Relaxed structures: Hf2MoSiC4

In Hf2MoSiC4, one Hf atom in 8 (site 1 of 2) was replaced by Ti, Sb or Ta. All runs used one cell of 32 atoms, in which the atoms and the lattice relaxed.

Hf2MoSiC4 (P3m1), relaxed in PBEsol (VASP):
{"group": "P3m1", "cell": {"a": 3.381, "c": 10.909}, "sites": [["C", "1a", 0, 0, 0.2444], ["C", "1b", "1/3", "2/3", 0.7511], ["C", "1c", "2/3", "1/3", 0.0282], ["C", "1c", "2/3", "1/3", 0.478], ["Hf", "1b", "1/3", "2/3", 0.5538], ["Hf", "1c", "2/3", "1/3", 0.8207], ["Mo", "1c", "2/3", "1/3", 0.3008], ["Si", "1a", 0, 0, 0.071]]}

Ti substituting for Hf (site 1 of 2) in Hf2MoSiC4 (P3m1), 1 in 8, relaxed in PBEsol (VASP):
{"group": "P3m1", "cell": {"a": 6.921, "c": 10.179}, "sites": [["C", "1a", 0, 0, 0.2546], ["C", "1b", "1/3", "2/3", 0.5133], ["C", "1b", "1/3", "2/3", 0.9632], ["C", "1c", "2/3", "1/3", 0.7426], ["C", "3d", 0.0002, 0.5001, 0.248], ["C", "3d", 0.1666, 0.3332, 0.7455], ["C", "3d", 0.3181, 0.1591, 0.5112], ["C", "3d", 0.3338, 0.1669, 0.9648], ["Hf", "1b", "1/3", "2/3", 0.1867], ["Hf", "3d", 0.3314, 0.1657, 0.1895], ["Hf", "3d", 0.5013, 0.0025, 0.458], ["Mo", "1b", "1/3", "2/3", 0.7072], ["Mo", "3d", 0.3319, 0.1659, 0.7054], ["Si", "1c", "2/3", "1/3", 0.9282], ["Si", "3d", 0.1664, 0.3328, 0.9298], ["Ti", "1a", 0, 0, 0.4556]]}

Sb substituting for Hf (site 1 of 2) in Hf2MoSiC4 (P3m1), 1 in 8, relaxed in PBEsol (VASP):
{"group": "P3m1", "cell": {"a": 6.728, "c": 11.037}, "sites": [["C", "1a", 0, 0, 0.2371], ["C", "1b", "1/3", "2/3", 0.5107], ["C", "1b", "1/3", "2/3", 0.9831], ["C", "1c", "2/3", "1/3", 0.7565], ["C", "3d", 0.1746, 0.3491, 0.7583], ["C", "3d", 0.3289, 0.1645, 0.5309], ["C", "3d", 0.3325, 0.1662, 0.966], ["C", "3d", 0.5027, 0.0054, 0.2515], ["Hf", "1b", "1/3", "2/3", 0.1877], ["Hf", "3d", 0.3402, 0.1701, 0.1715], ["Hf", "3d", 0.5034, 0.0068, 0.4458], ["Mo", "1b", "1/3", "2/3", 0.6889], ["Mo", "3d", 0.3295, 0.1647, 0.7051], ["Sb", "1a", 0, 0, 0.4355], ["Si", "1c", "2/3", "1/3", 0.93], ["Si", "3d", 0.1699, 0.3398, 0.9302]]}

Ta substituting for Hf (site 1 of 2) in Hf2MoSiC4 (P3m1), 1 in 8, relaxed in PBEsol (VASP):
{"group": "P3m1", "cell": {"a": 6.728, "c": 10.926}, "sites": [["C", "1a", 0, 0, 0.2571], ["C", "1b", "1/3", "2/3", 0.5197], ["C", "1b", "1/3", "2/3", 0.9712], ["C", "1c", "2/3", "1/3", 0.757], ["C", "3d", 0.167, 0.334, 0.7559], ["C", "3d", 0.3216, 0.1608, 0.5197], ["C", "3d", 0.3329, 0.1664, 0.9728], ["C", "3d", 0.5, 0.0001, 0.2489], ["Hf", "1b", "1/3", "2/3", 0.1777], ["Hf", "3d", 0.3322, 0.1661, 0.1806], ["Hf", "3d", 0.5006, 0.0012, 0.4453], ["Mo", "1b", "1/3", "2/3", 0.6962], ["Mo", "3d", 0.3338, 0.1669, 0.6985], ["Si", "1c", "2/3", "1/3", 0.9309], ["Si", "3d", "1/6", 0.3333, 0.9298], ["Ta", "1a", 0, 0, 0.4439]]}
